Mg2Hg3SeTe4 (Immm)

This crystal was built from Pb2Cd3SeTe4 (Immm; itself made from CdTe by substitution) by replacing Cd by Hg, then replacing Pb by Mg.

We optimised the atoms and lattice with plane-wave r2SCAN in VASP, keeping the symmetry. We then ran vdW-DF2 (VASP) on the result. For comparison we relaxed it with PBEsol (VASP) and the machine-learned potential PET-OMat-S.

Computing times, on virtual CPUs of a shared Intel Xeon server
Method | k-points | One run
r2SCAN (VASP) | 8×8×8 | not given
r2SCAN (GPAW) | 8×8×8 | 62 min on 8 CPUs
PBEsol (VASP) | 8×8×8 | not given
vdW-DF2 (VASP) | 8×8×8 | not given
PET-OMat-S | n/a | under 1 s on 1 CPU
One run is the wall time to compute the 10-atom cell from scratch, at fixed geometry with those k-points, plus any analysis of its bands, orbitals and charges, which differs between methods.

A machine-learned potential finds that this structure, once disturbed, distorts and gains at least 31 meV per atom. vdW-DF2 is the second nonlocal van der Waals functional, made for molecules. The density of states is a broadened average over interpolated bands, and can be 20% or more from the value at the Fermi level itself.

{"space_group": "Immm (No. 71)", "abc_angstrom": [4.15, 5.998, 21.424], "angles": [90, 90, 90], "sites": [["Se", "2d", 0, 0.5, 0], ["Hg", "2a", 0, 0, 0], ["Hg", "4i", 0, 0, 0.2046], ["Te", "4j", 0.5, 0, 0.0965], ["Te", "4j", 0, 0.5, 0.1888], ["Mg", "4i", 0, 0, 0.4142]]}

Method | Formation energy (eV/atom) | Volume per atom (Å³) | Density of states at E_F (states/eV per atom)
r2SCAN | −0.445 | 26.66 | 0.33
PBEsol | −0.388 | 25.78 | 0.40
PET-OMat-S | −0.352 | 27.30 | n/a
vdW-DF2 | n/a | n/a | 0.43

It has no band gap in r2SCAN.

At 0 K, PET-OMat-S finds it unstable, with imaginary vibration at the zone centre (down to 36i cm⁻¹).